Crystal record: Ba3LaO4 (I4/mmm)

The starting structure is a calculated one from the Alexandria database (agm006030820).

How was it computed?
We optimised the atoms and lattice with plane-wave r2SCAN in our DFT code, keeping the symmetry. For comparison we relaxed it with PBEsol (our DFT code) and the machine-learned potential MACE-MPA-0.

Computing times, on virtual CPUs of a shared Intel Xeon server
Method | k-points | One run
r2SCAN (our DFT code) | 9×9×9 | 97 s on 1 CPU
r2SCAN (VASP) | 9×9×9 | not given
PBEsol (our DFT code) | 9×9×9 | 70 s on 1 CPU
OFR2 (VASP) | 9×9×9 | not given
r2SCAN (our DFT code, second run) | 9×9×9 | 66 s on 1 CPU
HSE06 (our DFT code) | 7×7×7 | 91 s on 6 CPUs
HSE12s+SOC (our DFT code) | 7×7×7 | 4.7 min on 16 CPUs
MACE-MPA-0 | n/a | under 1 s on 1 CPU
One run is the wall time to compute the 8-atom cell from scratch, at fixed geometry with those k-points, plus any analysis of its bands, orbitals and charges, which differs between methods.

The density of states is a broadened average over interpolated bands, and can be 20% or more from the value at the Fermi level itself.

Where are the atoms?
The crystal is tetragonal (I4/mmm). Its primitive cell in extended XYZ format, in Å:
8
Lattice="-2.7088 2.7088 5.4612 2.7088 -2.7088 5.4612 2.7088 2.7088 -5.4612" pbc="T T T"
O 0 2.709 0
O 2.709 0 0
O 0 0 3.048
O 0 0 7.874
Ba 0 0 0
Ba 0 2.709 2.731
Ba 2.709 0 2.731
La 0 0 5.461

What is known of its stability?
At 0 K, PBEsol finds it unstable, with imaginary vibration at the zone centre (down to 60i cm⁻¹).

What does the calculation predict?
Formation energy (eV/atom): r2SCAN gives −2.818, PBEsol gives −2.673, MACE-MPA-0 gives −2.679
Volume per atom (Å³): r2SCAN gives 20.04, PBEsol gives 19.42, MACE-MPA-0 gives 21.15
Bulk modulus (GPa): PBEsol gives 89, MACE-MPA-0 gives 61
Density of states at E_F (states/eV per atom): r2SCAN gives 0.23, PBEsol gives 0.23
Shear modulus (GPa): PBEsol gives 41, MACE-MPA-0 gives 32
Debye temperature from elasticity (K): PBEsol gives 308, MACE-MPA-0 gives 276
Highest phonon at Γ (cm⁻¹): PBEsol gives 326, MACE-MPA-0 gives 288

It has no band gap in r2SCAN, and the states at the Fermi level are mainly Ba d and La d. It has none in HSE06 or HSE12s+SOC either.